Relaxed structures: HfSnMoS6

In a sheet of HfSnMoS6, every Sn atom was replaced by Ti or Nb. Each began in the structure of HfSnMoS6, and the atoms and the in-plane lattice relaxed within its symmetry.

A sheet of HfSnMoS6, relaxed in PBE (VASP):
9
Lattice="3.1662 -5.484 0 3.1662 5.484 0 0 0 15.9389" pbc="T T F"
S 4.351 0.057 6.555
S 1.041 1.687 6.555
S 4.107 3.739 6.555
Sn 3.166 -1.828 7.969
Mo 0 0 7.969
Hf 3.166 1.828 7.969
S 1.982 0.057 9.384
S 5.292 1.687 9.384
S 2.225 3.739 9.384

A sheet of HfTiMoS6, spin-polarized, relaxed in PBEsol (GPAW):
9
Lattice="2.9136 -5.0466 0 2.9136 5.0466 0 0 0 15.7973" pbc="T T F"
S 3.819 -3.36 6.407
S 1.008 -1.627 6.407
S 3.914 -0.059 6.407
Ti 2.914 -1.682 7.899
Mo 0 0 7.899
Hf 2.914 1.682 7.899
S 2.009 -3.36 9.39
S 4.819 -1.627 9.39
S 1.913 -0.059 9.39

A sheet of HfTiMoS6, spin-polarized, relaxed in PBE (VASP) (doubtful):
9
Lattice="2.9807 -5.1627 0 2.9807 5.1627 0 0 0 15.7973" pbc="T T F"
S 3.914 -3.437 6.426
S 1.028 -1.671 6.426
S 4.001 -0.055 6.426
Ti 2.981 -1.721 7.899
Mo 0 0 7.899
Hf 2.981 1.721 7.899
S 2.048 -3.437 9.372
S 4.934 -1.671 9.372
S 1.961 -0.055 9.372

A sheet of HfNbMoS6, relaxed in PBEsol (GPAW):
9
Lattice="2.902 -5.0264 0 2.902 5.0264 0 0 0 15.8254" pbc="T T F"
S 3.82 -3.373 6.385
S 0.973 -1.622 6.385
S 3.913 -0.031 6.385
Nb 2.902 -1.675 7.913
Mo 0 0 7.913
Hf 2.902 1.675 7.913
S 1.984 -3.373 9.441
S 4.831 -1.622 9.441
S 1.891 -0.031 9.441

A sheet of HfNbMoS6, relaxed in PBE (VASP):
9
Lattice="2.9481 -5.1063 0 2.9481 5.1063 0 0 0 15.8254" pbc="T T F"
S 3.885 -3.426 6.389
S 0.987 -1.652 6.389
S 3.972 -0.029 6.389
Nb 2.948 -1.702 7.913
Mo 0 0 7.913
Hf 2.948 1.702 7.913
S 2.011 -3.426 9.436
S 4.909 -1.652 9.436
S 1.924 -0.029 9.436

A sheet of HfTiMoS6, held on the lattice of HfSnMoS6, spin-polarized, relaxed in PBEsol (GPAW):
9
Lattice="3.1177 -5.4 0 3.1177 5.4 0 0 0 15.9389" pbc="T T F"
S 4.09 -3.6 6.594
S 1.073 -1.743 6.594
S 4.19 -0.058 6.594
Ti 3.118 -1.8 7.969
Mo 0 0 7.969
Hf 3.118 1.8 7.969
S 2.145 -3.6 9.345
S 5.163 -1.743 9.345
S 2.046 -0.058 9.345

A sheet of HfTiMoS6, held on the lattice of HfSnMoS6, spin-polarized, relaxed in PBE (VASP):
9
Lattice="3.1665 -5.4845 0 3.1665 5.4845 0 0 0 15.9389" pbc="T T F"
S 4.161 -3.654 6.598
S 1.088 -1.777 6.598
S 4.251 -0.054 6.598
Ti 3.166 -1.828 7.969
Mo 0 0 7.969
Hf 3.166 1.828 7.969
S 2.172 -3.654 9.34
S 5.245 -1.777 9.34
S 2.082 -0.054 9.34
